Orthorhombic BaSrAl4 from first principles

The starting structure is a calculated one from the Alexandria database (agm005842947).

Method
Structure relaxed by r2SCAN in our DFT code. Relaxed separately: PBEsol (our DFT code).

Computing times, on virtual CPUs of a shared AMD EPYC server
Method | k-points | One run
r2SCAN (our DFT code) | 8×8×8 | 74 s on 1 CPU
PBEsol (our DFT code) | 8×8×8 | 50 s on 1 CPU
r2SCAN+D3(BJ)+SOC (our DFT code) | 8×8×8 | 2.4 min on 1 CPU
TM (VASP) | 8×8×8 | not given
HSE06 (our DFT code) | 7×7×7 | 83 s on 4 CPUs
HISS (our DFT code) | 7×7×7 | 77 s on 4 CPUs
One run is the wall time to compute the 6-atom cell from scratch, at fixed geometry with those k-points, plus any analysis of its bands, orbitals and charges, which differs between methods.

The plasma energy is the unscreened one, from the bands' slopes on the Fermi surface, which was sampled on a fine grid of its own, and not on the k-mesh. It is not the plasmon's energy, which is shifted by transitions between bands. Among metals that have been measured, Drude fits to optical data mostly come within 10% of such values for simple and noble metals. They are up to about 40% lower for transition metals and their compounds, and lower still for strongly correlated ones. The mean over directions is a root mean square. The resistivity is only the part that phonons cause in a perfect, ordered crystal, by the Boltzmann equation with harmonic phonons and no thermal expansion. In tests, half of 74 compounds measured 1.1 to 2 times r2SCAN's value, or 1.2 to 2.1 times PBEsol's, in part from their defects. A quarter measured more, carbides often several times as much, and a few about a third less than was computed. The mean over directions is the inverse of the mean conductivity, and is near a polycrystal's value.

Structure
data_BaSrAl4
_symmetry_space_group_name_H-M 'Imm2'
_symmetry_Int_Tables_number 44
_cell_length_a 4.886
_cell_length_b 8.191
_cell_length_c 7.876
_cell_angle_alpha 90
_cell_angle_beta 90
_cell_angle_gamma 90
loop_
_atom_site_label
_atom_site_fract_x
_atom_site_fract_y
_atom_site_fract_z
Al1 0 0.1762 0.4056
Al2 0 0.3259 0.7243
Sr1 0 0.5 0.1125
Ba1 0 0 0.9994

Properties
Property | Method and value
Formation energy (eV/atom) | r2SCAN gives −0.292, PBEsol gives −0.265
Volume per atom (Å³) | r2SCAN gives 26.27, PBEsol gives 25.31
Resistivity from phonons at 300 K (mean over directions), in μΩ cm | PBEsol gives 29.4
Drude plasma energy (mean over directions), in eV | r2SCAN gives 2.06, PBEsol gives 2.29

It has no band gap in r2SCAN. It has none in HSE06 or HISS either.

Stability
At 0 K, r2SCAN finds no imaginary vibration in a supercell of 162 atoms.